Relaxed structures: PdPb2

In PdPb2, one Pd atom in 8 was replaced by Ni, Cu or Ag. All runs used one cell of 24 atoms, in which the atoms and the lattice relaxed.

PdPb2 (I4/mcm), relaxed in PBE (VASP):
{"group": "I4/mcm", "cell": {"a": 7.023, "c": 5.925}, "sites": [["Pb", "8h", 0.1634, 0.3366, 0], ["Pd", "4a", 0, 0, 0.25]]}

Ni substituting for Pd in PdPb2 (I4/mcm), 1 in 8, relaxed in PBE (VASP):
{"group": "I422", "cell": {"a": 9.898, "c": 11.816}, "sites": [["Ni", "2b", 0, 0, 0.5], ["Pb", "16k", 0.0849, 0.2499, 0.1262], ["Pb", "16k", 0.0874, 0.2462, 0.6217], ["Pd", "2a", 0, 0, 0], ["Pd", "4c", 0, 0.5, 0], ["Pd", "4d", 0, 0.5, 0.25], ["Pd", "4e", 0, 0, 0.2553]]}

Cu substituting for Pd in PdPb2 (I4/mcm), 1 in 8, relaxed in PBE (VASP):
{"group": "I422", "cell": {"a": 9.96, "c": 11.78}, "sites": [["Cu", "2b", 0, 0, 0.5], ["Pb", "16k", 0.0845, 0.247, 0.1272], ["Pb", "16k", 0.089, 0.2536, 0.6233], ["Pd", "2a", 0, 0, 0], ["Pd", "4c", 0, 0.5, 0], ["Pd", "4d", 0, 0.5, 0.25], ["Pd", "4e", 0, 0, 0.2662]]}

Ag substituting for Pd in PdPb2 (I4/mcm), 1 in 8, relaxed in PBE (VASP):
{"group": "I422", "cell": {"a": 10.007, "c": 11.83}, "sites": [["Ag", "2b", 0, 0, 0.5], ["Pb", "16k", 0.0865, 0.2478, 0.1255], ["Pb", "16k", 0.0885, 0.2574, 0.6271], ["Pd", "2a", 0, 0, 0], ["Pd", "4c", 0, 0.5, 0], ["Pd", "4d", 0, 0.5, 0.25], ["Pd", "4e", 0, 0, 0.2554]]}
